Relaxed structures: MnRh2Ga

A uniaxial stress strained MnRh2Ga along [001]. Positive strain is tensile. The atoms and the rest of the lattice relaxed, so that the only stress is the imposed one.

MnRh2Ga (Fm-3m), spin-polarized, relaxed in LDA (VASP):
{"group": "Fm-3m", "cell": {"a": 5.918}, "sites": [["Ga", "4b", 0, 0, 0.5], ["Mn", "4a", 0, 0, 0], ["Rh", "8c", 0.25, 0.25, 0.25]]}

MnRh2Ga (Fm-3m), spin-polarized, relaxed in BEEF-vdW (VASP):
{"group": "Fm-3m", "cell": {"a": 6.085}, "sites": [["Ga", "4b", 0, 0, 0.5], ["Mn", "4a", 0, 0, 0], ["Rh", "8c", 0.25, 0.25, 0.25]]}

MnRh2Ga (Fm-3m), -1.5% uniaxial strain along [001], spin-polarized, relaxed in r2SCAN (our DFT code):
{"group": "I4/mmm", "cell": {"a": 4.279, "c": 5.93}, "sites": [["Ga", "2b", 0, 0, 0.5], ["Mn", "2a", 0, 0, 0], ["Rh", "4d", 0, 0.5, 0.25]]}

MnRh2Ga (Fm-3m), -1.5% uniaxial strain along [001], spin-polarized, relaxed in PBEsol (our DFT code):
{"group": "I4/mmm", "cell": {"a": 4.243, "c": 5.879}, "sites": [["Ga", "2b", 0, 0, 0.5], ["Mn", "2a", 0, 0, 0], ["Rh", "4d", 0, 0.5, 0.25]]}

MnRh2Ga (Fm-3m), -1.5% uniaxial strain along [001], spin-polarized, relaxed in BEEF-vdW (VASP):
{"group": "I4/mmm", "cell": {"a": 4.325, "c": 5.993}, "sites": [["Ga", "2b", 0, 0, 0.5], ["Mn", "2a", 0, 0, 0], ["Rh", "4d", 0, 0.5, 0.25]]}

MnRh2Ga (Fm-3m), -1.5% uniaxial strain along [001], spin-polarized, relaxed in r2SCAN+rVV10 (our DFT code):
{"group": "I4/mmm", "cell": {"a": 4.264, "c": 5.908}, "sites": [["Ga", "2b", 0, 0, 0.5], ["Mn", "2a", 0, 0, 0], ["Rh", "4d", 0, 0.5, 0.25]]}

MnRh2Ga (Fm-3m), -1.5% uniaxial strain along [001], spin-polarized, relaxed in HSEsol (our DFT code):
{"group": "I4/mmm", "cell": {"a": 4.259, "c": 5.903}, "sites": [["Ga", "2b", 0, 0, 0.5], ["Mn", "2a", 0, 0, 0], ["Rh", "4d", 0, 0.5, 0.25]]}

MnRh2Ga (Fm-3m), -1.5% uniaxial strain along [001], spin-polarized, relaxed in HSE06 (our DFT code):
{"group": "I4/mmm", "cell": {"a": 4.299, "c": 5.959}, "sites": [["Ga", "2b", 0, 0, 0.5], ["Mn", "2a", 0, 0, 0], ["Rh", "4d", 0, 0.5, 0.25]]}

MnRh2Ga (Fm-3m), -0.75% uniaxial strain along [001], spin-polarized, relaxed in r2SCAN (our DFT code):
{"group": "I4/mmm", "cell": {"a": 4.268, "c": 5.975}, "sites": [["Ga", "2b", 0, 0, 0.5], ["Mn", "2a", 0, 0, 0], ["Rh", "4d", 0, 0.5, 0.25]]}

MnRh2Ga (Fm-3m), -0.75% uniaxial strain along [001], spin-polarized, relaxed in PBEsol (our DFT code):
{"group": "I4/mmm", "cell": {"a": 4.232, "c": 5.924}, "sites": [["Ga", "2b", 0, 0, 0.5], ["Mn", "2a", 0, 0, 0], ["Rh", "4d", 0, 0.5, 0.25]]}

MnRh2Ga (Fm-3m), -0.75% uniaxial strain along [001], spin-polarized, relaxed in BEEF-vdW (VASP):
{"group": "I4/mmm", "cell": {"a": 4.314, "c": 6.039}, "sites": [["Ga", "2b", 0, 0, 0.5], ["Mn", "2a", 0, 0, 0], ["Rh", "4d", 0, 0.5, 0.25]]}

MnRh2Ga (Fm-3m), -0.75% uniaxial strain along [001], spin-polarized, relaxed in r2SCAN+rVV10 (our DFT code):
{"group": "I4/mmm", "cell": {"a": 4.252, "c": 5.953}, "sites": [["Ga", "2b", 0, 0, 0.5], ["Mn", "2a", 0, 0, 0], ["Rh", "4d", 0, 0.5, 0.25]]}

MnRh2Ga (Fm-3m), -0.75% uniaxial strain along [001], spin-polarized, relaxed in HSEsol (our DFT code):
{"group": "I4/mmm", "cell": {"a": 4.248, "c": 5.947}, "sites": [["Ga", "2b", 0, 0, 0.5], ["Mn", "2a", 0, 0, 0], ["Rh", "4d", 0, 0.5, 0.25]]}

MnRh2Ga (Fm-3m), -0.75% uniaxial strain along [001], spin-polarized, relaxed in HSE06 (our DFT code):
{"group": "I4/mmm", "cell": {"a": 4.289, "c": 6.005}, "sites": [["Ga", "2b", 0, 0, 0.5], ["Mn", "2a", 0, 0, 0], ["Rh", "4d", 0, 0.5, 0.25]]}

MnRh2Ga (Fm-3m), +0.75% uniaxial strain along [001], spin-polarized, relaxed in r2SCAN (our DFT code):
{"group": "I4/mmm", "cell": {"a": 4.246, "c": 6.066}, "sites": [["Ga", "2b", 0, 0, 0.5], ["Mn", "2a", 0, 0, 0], ["Rh", "4d", 0, 0.5, 0.25]]}

MnRh2Ga (Fm-3m), +0.75% uniaxial strain along [001], spin-polarized, relaxed in PBEsol (our DFT code):
{"group": "I4/mmm", "cell": {"a": 4.209, "c": 6.013}, "sites": [["Ga", "2b", 0, 0, 0.5], ["Mn", "2a", 0, 0, 0], ["Rh", "4d", 0, 0.5, 0.25]]}

MnRh2Ga (Fm-3m), +0.75% uniaxial strain along [001], spin-polarized, relaxed in BEEF-vdW (VASP):
{"group": "I4/mmm", "cell": {"a": 4.292, "c": 6.13}, "sites": [["Ga", "2b", 0, 0, 0.5], ["Mn", "2a", 0, 0, 0], ["Rh", "4d", 0, 0.5, 0.25]]}

MnRh2Ga (Fm-3m), +0.75% uniaxial strain along [001], spin-polarized, relaxed in r2SCAN+rVV10 (our DFT code):
{"group": "I4/mmm", "cell": {"a": 4.231, "c": 6.043}, "sites": [["Ga", "2b", 0, 0, 0.5], ["Mn", "2a", 0, 0, 0], ["Rh", "4d", 0, 0.5, 0.25]]}

MnRh2Ga (Fm-3m), +0.75% uniaxial strain along [001], spin-polarized, relaxed in HSEsol (our DFT code):
{"group": "I4/mmm", "cell": {"a": 4.227, "c": 6.037}, "sites": [["Ga", "2b", 0, 0, 0.5], ["Mn", "2a", 0, 0, 0], ["Rh", "4d", 0, 0.5, 0.25]]}

MnRh2Ga (Fm-3m), +0.75% uniaxial strain along [001], spin-polarized, relaxed in HSE06 (our DFT code):
{"group": "I4/mmm", "cell": {"a": 4.268, "c": 6.096}, "sites": [["Ga", "2b", 0, 0, 0.5], ["Mn", "2a", 0, 0, 0], ["Rh", "4d", 0, 0.5, 0.25]]}

MnRh2Ga (Fm-3m), +1.5% uniaxial strain along [001], spin-polarized, relaxed in r2SCAN (our DFT code):
{"group": "I4/mmm", "cell": {"a": 4.235, "c": 6.111}, "sites": [["Ga", "2b", 0, 0, 0.5], ["Mn", "2a", 0, 0, 0], ["Rh", "4d", 0, 0.5, 0.25]]}

MnRh2Ga (Fm-3m), +1.5% uniaxial strain along [001], spin-polarized, relaxed in PBEsol (our DFT code):
{"group": "I4/mmm", "cell": {"a": 4.198, "c": 6.058}, "sites": [["Ga", "2b", 0, 0, 0.5], ["Mn", "2a", 0, 0, 0], ["Rh", "4d", 0, 0.5, 0.25]]}

MnRh2Ga (Fm-3m), +1.5% uniaxial strain along [001], spin-polarized, relaxed in LDA (VASP):
{"group": "I4/mmm", "cell": {"a": 4.162, "c": 6.006}, "sites": [["Ga", "2b", 0, 0, 0.5], ["Mn", "2a", 0, 0, 0], ["Rh", "4d", 0, 0.5, 0.25]]}

MnRh2Ga (Fm-3m), +1.5% uniaxial strain along [001], spin-polarized, relaxed in BEEF-vdW (VASP):
{"group": "I4/mmm", "cell": {"a": 4.281, "c": 6.176}, "sites": [["Ga", "2b", 0, 0, 0.5], ["Mn", "2a", 0, 0, 0], ["Rh", "4d", 0, 0.5, 0.25]]}

MnRh2Ga (Fm-3m), +1.5% uniaxial strain along [001], spin-polarized, relaxed in r2SCAN+rVV10 (our DFT code):
{"group": "I4/mmm", "cell": {"a": 4.22, "c": 6.088}, "sites": [["Ga", "2b", 0, 0, 0.5], ["Mn", "2a", 0, 0, 0], ["Rh", "4d", 0, 0.5, 0.25]]}

MnRh2Ga (Fm-3m), +1.5% uniaxial strain along [001], spin-polarized, relaxed in HSEsol (our DFT code):
{"group": "I4/mmm", "cell": {"a": 4.217, "c": 6.082}, "sites": [["Ga", "2b", 0, 0, 0.5], ["Mn", "2a", 0, 0, 0], ["Rh", "4d", 0, 0.5, 0.25]]}

MnRh2Ga (Fm-3m), +1.5% uniaxial strain along [001], spin-polarized, relaxed in HSE06 (our DFT code):
{"group": "I4/mmm", "cell": {"a": 4.258, "c": 6.141}, "sites": [["Ga", "2b", 0, 0, 0.5], ["Mn", "2a", 0, 0, 0], ["Rh", "4d", 0, 0.5, 0.25]]}

MnRh2Ga (Fm-3m), +1.5% uniaxial strain along [001], other dimensions held, spin-polarized, relaxed in r2SCAN (our DFT code):
{"group": "I4/mmm", "cell": {"a": 4.257, "c": 6.111}, "sites": [["Ga", "2b", 0, 0, 0.5], ["Mn", "2a", 0, 0, 0], ["Rh", "4d", 0, 0.5, 0.25]]}

MnRh2Ga (Fm-3m), +1.5% uniaxial strain along [001], other dimensions held, spin-polarized, relaxed in PBEsol (our DFT code):
{"group": "I4/mmm", "cell": {"a": 4.22, "c": 6.058}, "sites": [["Ga", "2b", 0, 0, 0.5], ["Mn", "2a", 0, 0, 0], ["Rh", "4d", 0, 0.5, 0.25]]}

MnRh2Ga (Fm-3m), +1.5% uniaxial strain along [001], other dimensions held, spin-polarized, relaxed in BEEF-vdW (VASP):
{"group": "I4/mmm", "cell": {"a": 4.302, "c": 6.176}, "sites": [["Ga", "2b", 0, 0, 0.5], ["Mn", "2a", 0, 0, 0], ["Rh", "4d", 0, 0.5, 0.25]]}

MnRh2Ga (Fm-3m), +1.5% uniaxial strain along [001], other dimensions held, spin-polarized, relaxed in r2SCAN+rVV10 (our DFT code):
{"group": "I4/mmm", "cell": {"a": 4.241, "c": 6.088}, "sites": [["Ga", "2b", 0, 0, 0.5], ["Mn", "2a", 0, 0, 0], ["Rh", "4d", 0, 0.5, 0.25]]}

MnRh2Ga (Fm-3m), +1.5% uniaxial strain along [001], other dimensions held, spin-polarized, relaxed in HSEsol (our DFT code):
{"group": "I4/mmm", "cell": {"a": 4.237, "c": 6.082}, "sites": [["Ga", "2b", 0, 0, 0.5], ["Mn", "2a", 0, 0, 0], ["Rh", "4d", 0, 0.5, 0.25]]}

MnRh2Ga (Fm-3m), +1.5% uniaxial strain along [001], other dimensions held, spin-polarized, relaxed in HSE06 (our DFT code):
{"group": "I4/mmm", "cell": {"a": 4.278, "c": 6.141}, "sites": [["Ga", "2b", 0, 0, 0.5], ["Mn", "2a", 0, 0, 0], ["Rh", "4d", 0, 0.5, 0.25]]}
